Computed properties of ZrTiMn2Co2 (P-4m2)

ZrTiMn2Co2 was modelled from ZrTiMn4 (F-43m) by making a 2 + 2 superlattice of Mn and Co (001) planes.

How was it computed?
The geometry is from PBEsol (our DFT code, 420 eV cutoff) under symmetry constraints. Values from the machine-learned potential PET-OMat-S follow a separate relaxation.

Computing times, on virtual CPUs of a shared AMD EPYC server
Method | k-points | One run
PBEsol (our DFT code) | 6×6×5 | 2.6 min on 1 CPU
r2SCAN (our DFT code) | 6×6×5 | 2.7 min on 1 CPU
PET-OMat-S | n/a | under 1 s on 1 CPU
PBEsol+DMFT (w2dynamics) | 8×8×6 | not given
One run is the wall time to compute the 12-atom cell from scratch, at fixed geometry with those k-points, plus any analysis of its bands, orbitals and charges, which differs between methods. DMFT's k-points and times are for primitive cells, which can have fewer atoms, and one run covers its bands and all the iterations of its loop.

The formation energy's elemental references include antiferromagnetic fcc Mn. The density of states is a broadened average over interpolated bands, and can be 20% or more from the value at the Fermi level itself. The spins were started parallel, and another order may lie lower.

Where are the atoms?
The crystal is tetragonal (P-4m2). Its primitive cell in POSCAR format:
ZrTiMn2Co2
1.0
4.7706 0 0
0 4.7706 0
0 0 6.7599
Ti Co Mn Zr
2 4 4 2
Direct
0.5 0 0.2533
0 0.5 0.7467
0 0.7529 0.3734
0.2471 0 0.6266
0 0.2471 0.3734
0.7529 0 0.6266
0.5 0.2492 0.8758
0.7508 0.5 0.1242
0.5 0.7508 0.8758
0.2492 0.5 0.1242
0 0 0
0.5 0.5 0.5

What does the calculation predict?
Property | PBEsol | PET-OMat-S
Formation energy (eV/atom) | −0.297 | −0.281
Spin moment per atom (μB) | 0.37 | n/a
Volume per atom (Å³) | 12.82 | 13.44
Bulk modulus (GPa) | 194 | 145
Density of states within 0.4 eV of E_F (states/eV per atom) | 1.30 | n/a
Shear modulus (GPa) | 68 | 60
Debye temperature from elasticity (K) | 419 | 395

It has no band gap in PBEsol, and the states at the Fermi level are mainly Mn d and Co d. r2SCAN-L in the program VASP has no result, as it failed a test of convergence. The hybrid HSE06 in our DFT code has no result, as its electronic state failed the program's own checks. Dynamical mean-field theory (PBEsol+DMFT in w2dynamics; U = 7.3 eV and J = 0.88 eV on Co d; U = 6 eV and J = 0.76 eV on Mn d; U = 3.7 eV and J = 0.57 eV on Ti d) describes the paramagnet at 600 K. Such results depend on U and J. The paramagnet is a Fermi liquid. It has a mass enhancement of 1.7 and unscreened d moments of up to 0.8 μB.

What is known of its stability?
At 0 K, PBEsol finds no imaginary vibration at the zone centre.